Relaxed structures: Rb3InS3

One point defect at a time was put into Rb3InS3: Rb vacancy (next to 6 S); In vacancy. The perfect cell has 28 atoms. Its lattice was held, and the atoms relaxed.

Rb3InS3 (C2/m), relaxed in PBEsol (VASP):
{"group": "C2/m", "cell": {"a": 8.906, "b": 13.561, "c": 7.84, "beta": 101.39}, "sites": [["In", "4i", 0.1772, 0.5, 0.1483], ["Rb", "4g", 0, 0.2561, 0], ["Rb", "4h", 0, 0.3215, 0.5], ["Rb", "4i", 0.1118, 0, 0.3546], ["S", "4i", 0.1006, 0.5, 0.8205], ["S", "8j", 0.1971, 0.1481, 0.7231]]}

A neutral Rb vacancy (next to 6 S) in Rb3InS3 (C2/m), 28-atom cell, spin-polarized, relaxed in PBEsol (VASP):
27
Lattice="-8.9059 0 -0.0055 2.9005 -6.7803 7.6879 2.9005 6.7803 7.6879" pbc="T T T"
In -3.001 -0.082 0.971
S -5.508 0.005 1.275
Rb 0.675 0.01 2.88
Rb -5.229 -2.358 3.84
Rb -2.227 0.01 4.805
S -3.706 -4.652 5.55
S 0.6 -2.082 5.644
S 0.275 1.824 5.809
S -4.95 0.005 6.405
In 1.449 -0.082 6.714
Rb -6.03 3.261 7.335
Rb -5.815 -3.232 7.676
Rb -1.743 3.548 7.692
Rb -1.527 -3.519 8.033
In -4.708 0.054 8.904
S 1.694 -0.141 9.21
S 1.073 -4.956 9.564
S 0.748 4.698 9.729
S -3.852 2.129 9.818
S -3.716 -1.892 9.942
Rb -1.15 0.181 10.354
Rb 2.124 -2.55 11.531
Rb 2.124 2.419 11.531
Rb -3.507 0.181 12.701
S -0.942 -1.892 13.114
S 2.554 -0.141 13.851
In 0.051 0.054 14.151

A neutral In vacancy in Rb3InS3 (C2/m), 28-atom cell, spin-polarized, relaxed in PBEsol (VASP):
27
Lattice="-8.9059 0 -0.0055 2.9005 -6.7803 7.6879 2.9005 6.7803 7.6879" pbc="T T T"
S -6.556 0 0.833
S -2.553 -1.003 2.533
S -2.553 1.003 2.533
Rb 0.416 0 3.168
Rb -5.438 -2.325 3.827
Rb -5.438 2.325 3.827
S 0.644 -2.073 5.834
Rb -1.908 0 5.802
S 0.644 2.073 5.834
S -4.895 0 6.238
In 1.571 0 6.735
Rb -5.549 -3.685 7.561
Rb -5.549 3.685 7.561
Rb -1.432 -4.066 7.754
Rb -1.432 4.066 7.754
In -4.61 0 8.759
S 1.831 0 9.212
S -3.628 -2.042 9.624
S -3.628 2.042 9.624
Rb -1.09 0 10.196
Rb 2.241 -2.385 11.538
Rb 2.241 2.385 11.538
Rb -3.506 0 12.551
S -0.801 -2.074 12.788
S -0.801 2.074 12.788
S 2.492 0 13.767
In 0.015 0 13.863
